Relaxed structures: Zr3PdNiCuAl3

One point defect at a time was put into Zr3PdNiCuAl3: Al vacancy; Ni-on-Zr antisite. The perfect cell has 27 atoms. Its lattice was held, and the atoms relaxed.

A neutral Al vacancy in Zr3PdNiCuAl3 (P-6), 27-atom cell, relaxed in r2SCAN:
26
Lattice="-6.6565 0 -3.9093 3.3282 5.7647 -3.9093 3.3282 -5.7647 -3.9093" pbc="T T T"
Al 1.583 -0.014 -9.777
Al -0.806 1.371 -9.798
Al -0.791 -1.404 -9.738
Zr -1.955 -3.485 -7.835
Zr 1.294 -2.351 -7.78
Ni 0.004 0.042 -7.82
Zr 3.943 0.04 -7.789
Zr -2.706 0.063 -7.832
Zr 1.378 2.312 -7.817
Zr -1.976 3.406 -7.836
Cu -0.007 -3.939 -5.868
Pd -3.286 -1.935 -5.916
Al 1.569 0.047 -5.853
Al -0.786 1.375 -5.853
Cu -3.3 1.916 -5.867
Cu 3.35 1.941 -5.859
Pd 3.292 -1.914 -5.84
Pd -0.002 3.87 -5.841
Zr 1.284 -2.328 -3.929
Zr -2.686 0.027 -3.931
Ni 0.018 0.046 -3.896
Zr 1.386 2.346 -3.898
Ni 3.324 5.738 -3.915
Al -0.791 -1.39 -1.982
Al 1.614 0.009 -1.96
Al -0.826 1.376 -1.942

A neutral Al vacancy in Zr3PdNiCuAl3 (P-6), 27-atom cell, relaxed in PBEsol:
26
Lattice="-6.6361 0 -3.8619 3.3181 5.747 -3.8619 3.3181 -5.747 -3.8619" pbc="T T T"
Al 1.588 -0.007 -9.659
Al -0.812 1.379 -9.678
Al -0.793 -1.407 -9.629
Zr -1.951 -3.46 -7.741
Zr 1.285 -2.341 -7.688
Zr -2.694 0.05 -7.731
Ni 0 0.034 -7.724
Zr 3.93 0.039 -7.699
Zr 1.374 2.314 -7.72
Zr -1.966 3.394 -7.74
Cu -0.01 -3.909 -5.799
Pd -3.267 -1.927 -5.836
Pd 3.285 -1.91 -5.778
Al 1.575 0.044 -5.785
Al -0.793 1.374 -5.78
Cu -3.293 1.91 -5.796
Cu 3.339 1.932 -5.785
Pd -0.003 3.854 -5.766
Zr 1.283 -2.319 -3.883
Zr -2.677 0.018 -3.881
Ni 0.014 0.033 -3.851
Zr 1.377 2.333 -3.852
Ni 3.316 5.725 -3.868
Al -0.792 -1.398 -1.95
Al 1.619 0.008 -1.934
Al -0.83 1.38 -1.921

A neutral Ni-on-Zr antisite in Zr3PdNiCuAl3 (P-6), 27-atom cell, relaxed in r2SCAN:
27
Lattice="-6.6565 0 -3.9093 3.3282 5.7647 -3.9093 3.3282 -5.7647 -3.9093" pbc="T T T"
Al -0.791 1.391 -9.777
Al -0.762 -1.412 -9.711
Al 1.603 -0.003 -9.693
Zr -1.966 -3.438 -7.846
Ni 0.846 -2.219 -7.835
Zr -2.714 0.055 -7.822
Ni -0.05 0.111 -7.819
Zr 3.994 0.092 -7.84
Zr 1.381 2.399 -7.797
Zr -1.96 3.397 -7.755
Ni -3.295 5.732 -7.792
Pd 3.293 -1.954 -6.025
Al 1.603 -0.03 -5.971
Cu 0.056 -3.824 -5.919
Pd -3.304 -1.929 -5.879
Al -0.744 -1.416 -5.945
Cu 3.361 1.928 -5.875
Al -0.807 1.384 -5.76
Cu -3.276 1.929 -5.802
Pd -0.045 3.82 -5.694
Zr 1.383 -2.37 -3.964
Ni 0.053 -0.087 -3.932
Zr -2.69 0.009 -3.882
Zr 1.428 2.265 -3.903
Al -0.782 1.359 -2.046
Al -0.769 -1.41 -1.931
Al 1.627 -0.015 -1.929

A neutral Ni-on-Zr antisite in Zr3PdNiCuAl3 (P-6), 27-atom cell, relaxed in PBEsol:
27
Lattice="-6.6361 0 -3.8619 3.3181 5.747 -3.8619 3.3181 -5.747 -3.8619" pbc="T T T"
Al -0.799 1.399 -9.657
Al -0.769 -1.42 -9.587
Al 1.607 -0.002 -9.555
Zr -1.974 -3.428 -7.754
Ni 0.906 -2.212 -7.74
Zr -2.715 0.052 -7.733
Ni -0.067 0.117 -7.719
Zr 3.994 0.104 -7.744
Zr 1.368 2.403 -7.695
Ni -3.28 5.717 -7.694
Zr -1.944 3.388 -7.645
Pd 3.281 -1.948 -5.988
Cu 0.045 -3.814 -5.855
Al -0.748 -1.423 -5.88
Al 1.609 -0.03 -5.917
Pd -3.299 -1.925 -5.81
Cu 3.355 1.928 -5.809
Al -0.825 1.396 -5.661
Cu -3.275 1.919 -5.721
Pd -0.046 3.809 -5.59
Zr 1.392 -2.361 -3.935
Ni 0.059 -0.099 -3.889
Zr 1.441 2.248 -3.858
Zr -2.697 -0.01 -3.828
Al -0.794 1.373 -2.054
Al -0.77 -1.416 -1.905
Al 1.628 -0.017 -1.905
